Relaxed structures: Ba2YCu3O8

In Ba2YCu3O8, one Ba atom in 4 was replaced by Cs, La or Eu. All runs used one cell of 28 atoms, in which the atoms and the lattice relaxed.

Ba2YCu3O8 (P4/mmm), relaxed in PBE:
{"group": "P4/mmm", "cell": {"a": 3.914, "c": 11.605}, "sites": [["Ba", "2h", 0.5, 0.5, 0.1683], ["Cu", "1a", 0, 0, 0], ["Cu", "2g", 0, 0, 0.3458], ["O", "2f", 0, 0.5, 0], ["O", "2g", 0, 0, 0.1721], ["O", "4i", 0, 0.5, 0.3792], ["Y", "1d", 0.5, 0.5, 0.5]]}

Cs substituting for Ba in Ba2YCu3O8 (P4/mmm), 1 in 4, relaxed in PBE:
{"group": "I4mm", "cell": {"a": 5.545, "c": 23.394}, "sites": [["Ba", "2a", 0, 0, 0.0867], ["Ba", "2a", 0, 0, 0.5834], ["Ba", "2a", 0, 0, 0.9171], ["Cs", "2a", 0, 0, 0.4122], ["Cu", "4b", 0, 0.5, 0.1721], ["Cu", "4b", 0, 0.5, 0.3269], ["Cu", "4b", 0, 0.5, 0.499], ["O", "4b", 0, 0.5, 0.0864], ["O", "4b", 0, 0.5, 0.4146], ["O", "8c", 0.2426, 0.2426, 0.0039], ["O", "8c", 0.2477, 0.2477, 0.808], ["O", "8c", 0.2494, 0.2494, 0.1888], ["Y", "2a", 0, 0, 0.2506], ["Y", "2a", 0, 0, 0.7491]]}

La substituting for Ba in Ba2YCu3O8 (P4/mmm), 1 in 4, relaxed in PBE:
{"group": "I4mm", "cell": {"a": 5.513, "c": 23.157}, "sites": [["Ba", "2a", 0, 0, 0.0834], ["Ba", "2a", 0, 0, 0.587], ["Ba", "2a", 0, 0, 0.9132], ["Cu", "4b", 0, 0.5, 0.0002], ["Cu", "4b", 0, 0.5, 0.1739], ["Cu", "4b", 0, 0.5, 0.3263], ["La", "2a", 0, 0, 0.4254], ["O", "4b", 0, 0.5, 0.0852], ["O", "4b", 0, 0.5, 0.4141], ["O", "8c", 0.2398, 0.2398, 0.4959], ["O", "8c", 0.2492, 0.2492, 0.3117], ["O", "8c", 0.2498, 0.2498, 0.69], ["Y", "2a", 0, 0, 0.251], ["Y", "2a", 0, 0, 0.7504]]}

Eu substituting for Ba in Ba2YCu3O8 (P4/mmm), 1 in 4, spin-polarized, relaxed in PBE:
{"group": "I4mm", "cell": {"a": 5.501, "c": 23.218}, "sites": [["Ba", "2a", 0, 0, 0.084], ["Ba", "2a", 0, 0, 0.5876], ["Ba", "2a", 0, 0, 0.9126], ["Cu", "4b", 0, 0.5, 0.1737], ["Cu", "4b", 0, 0.5, 0.327], ["Cu", "4b", 0, 0.5, 0.4999], ["Eu", "2a", 0, 0, 0.4306], ["O", "4b", 0, 0.5, 0.0848], ["O", "4b", 0, 0.5, 0.414], ["O", "8c", 0.2384, 0.2384, 0.4957], ["O", "8c", 0.2496, 0.2496, 0.8109], ["O", "8c", 0.2499, 0.2499, 0.1896], ["Y", "2a", 0, 0, 0.2516], ["Y", "2a", 0, 0, 0.7502]]}
